Orthorhombic In3AlGa2P2As4 from first principles

In3AlGa2P2As4 was modelled from In3Ga3P2As4 (C222; itself made from InAs by substitution) by replacing 33.3% of the Ga by Al in an ordered pattern.

Structure relaxed by PBE in the program VASP. Also run on that structure: the hybrid HSEsol (VASP). Relaxed separately: the machine-learned potential MACE-MPA-0.

Computing times, on virtual CPUs of a shared server
Method | k-points | One run
PBE (VASP) | 5×5×4 | not given
r2SCAN (GPAW) | 5×5×4 | 12 min on 8 CPUs
HSEsol (VASP) | 3×3×3 | not given
MACE-MPA-0 | n/a | under 1 s on 1 CPU
One run is the wall time to compute the 12-atom cell from scratch, at fixed geometry with those k-points, plus any analysis of its bands, orbitals and charges, which differs between methods.

The formation energy's elemental references include orthorhombic P.

data_In3AlGa2P2As4
_symmetry_space_group_name_H-M 'C222'
_symmetry_Int_Tables_number 21
_cell_length_a 5.868
_cell_length_b 17.623
_cell_length_c 5.908
_cell_angle_alpha 90
_cell_angle_beta 90
_cell_angle_gamma 90
loop_
_atom_site_label
_atom_site_fract_x
_atom_site_fract_y
_atom_site_fract_z
P1 0.25 0.25 0.7306
Al1 0 0.5 0.5
Ga1 0 0.1714 0.5
As1 0.2499 0.0851 0.2713
In1 0 0 0
In2 0 0.3302 0

Al has 4 As at 2.50 Å; Ga has 2 As at 2.51 and 2 P at 2.43 Å.

At 0 K, MACE-MPA-0 finds no imaginary vibration in a supercell of 24 atoms. Its PBE energy of mixing from In3Ga3P2As4 and In3Al3P2As4 in the P2 structure is +5 meV/atom.

Property | Method and value
Band gap (eV) | PBE gives 0.27, HSEsol gives 0.96
Formation energy (eV/atom) | PBE gives −0.304, MACE-MPA-0 gives −0.310
Volume per atom (Å³) | PBE gives 25.46, MACE-MPA-0 gives 25.57
Bulk modulus (GPa) | MACE-MPA-0 gives 63

The PBE gap is so narrow that the bands may be crossed or inverted. The tight-binding model GFN1-xTB has no result, as it failed a test of convergence.